Cs2Pb2Cl3Br3 (Pmmm)

The starting structure is that of CsPbBr3 (Pm-3m), with 1/2 of the Br replaced by Cl in one ordered arrangement.

How was it computed?
PBEsol: plane-wave DFT (GPAW), gave the structure
HSE06@PBE: hybrid DFT (GPAW), at the PBEsol geometry
SevenNet-0: machine-learned potential, relaxed for itself

Computing times, on virtual CPUs of a shared server
Method | k-points | One run
PBEsol (GPAW) | 4×5×2 | 4.2 min on 2 CPUs
HSE06@PBE (GPAW) | 3×3×1 | 79 s on 4 CPUs
SevenNet-0 | n/a | under 1 s on 1 CPU
One run is the wall time to compute the 10-atom cell from scratch, at fixed geometry with those k-points, plus any analysis of its bands, orbitals and charges, which differs between methods.

A machine-learned potential finds that this structure, once disturbed, distorts and gains at least 15 meV per atom. Spin-orbit coupling is left out of the properties listed below, though the crystal holds Pb. The formation energy's elemental references include the Br2 molecule.

What does the calculation predict?
Property | Method and value
Band gap (eV) | PBEsol gives 1.42, HSE06@PBE gives 2.08
Formation energy (eV/atom) | PBEsol gives −1.480, SevenNet-0 gives −1.514
Volume per atom (Å³) | PBEsol gives 37.91, SevenNet-0 gives 40.55
Bulk modulus (GPa) | SevenNet-0 gives 20

In PBEsol the gap is direct; the valence edge is mainly Pb s, Br p and Cl p; the conduction edge is mainly Pb p.

What has been measured?
A sample of this composition has been made, with a cell that fits Pnma (Mastej et al., 2025).

What is known of its stability?
At 0 K, PBEsol finds it unstable, with imaginary vibration at the zone centre (down to 31i cm⁻¹).

Where are the atoms?
data_Cs2Pb2Cl3Br3
_symmetry_space_group_name_H-M 'Pmmm'
_symmetry_Int_Tables_number 47
_cell_length_a 5.589
_cell_length_b 5.895
_cell_length_c 11.508
_cell_angle_alpha 90
_cell_angle_beta 90
_cell_angle_gamma 90
loop_
_atom_site_label
_atom_site_fract_x
_atom_site_fract_y
_atom_site_fract_z
Cl1 0 0.5 0.2364
Cl2 0.5 0.5 0
Br1 0.5 0 0.2467
Br2 0.5 0.5 0.5
Cs1 0 0 0
Cs2 0 0 0.5
Pb1 0.5 0.5 0.2425